Magnetic moments of MoCr22C6 (Fm-3m)

The starting structure is Materials Project mp-1193982.

Method
VASP relaxed the atoms and the lattice in PBE, with PBE PAW potentials (C, Cr_pv, Mo_pv), a 520 eV cutoff, Gaussian smearing of 0.1 eV and 4×4×4 k-points along the computed cell's own vectors. The spins are collinear and spin–orbit coupling is left out, so no moment has an orbital part. An atom's moment is the part within a sphere round it, so the atoms' moments needn't add up to the cell's.

Computing times, on virtual CPUs of a shared Intel Xeon server
Method | k-points | Work | Runs | Total CPU time
PBE (VASP) | 4×4×4 | 1 cell of 29 atoms, relaxed | 2 | 61 min
A total includes any relaxation, mostly from another method's geometry, and further runs for band edges, spin states, other properties or references, whose cells and meshes can differ.

The PBE formation energy is against the pure elements, each relaxed by the same method, and has no fitted corrections. In a test on known compounds, such values lay typically 0.05 eV per atom from measured enthalpies, and over 0.18 in one case of ten. It doesn't show whether the crystal is stable against other compounds.

Results
Net spin moment of the 29-atom cell: PBE gives 0.00 μB
Formation energy: PBE gives −0.050 eV/atom
Volume: PBE gives 10.23 Å³ per atom

In PBE the state given has no atom with a moment of 0.1 μB or more, and no gap or one of under 0.1 eV. Its spins started with sizes of 3 μB on Cr. The crystal was relaxed from a start with parallel spins. No antiparallel start was tried, and one might keep its moments. The relaxation kept the symmetry of the atoms and their starting spins. Any distortions of under 0.02 Å were then averaged out.

Structure
The crystal is cubic, Fm-3m (No. 225), with a = 10.588 Å. These and the sites are of the conventional cell, and the computed one has 29 atoms.

Element | Site | Position | Spin moment in PBE (μB)
C | 24e | 0, 0, 0.2757 | 0.00
Cr | 8c | 1/4, 1/4, 1/4 | 0.00
Cr | 32f | 0.1184, 0.1184, 0.3816 | 0.00
Cr | 48h | 0, 0.1727, 0.1727 | 0.00
Mo | 4a | 0, 0, 0 | 0.00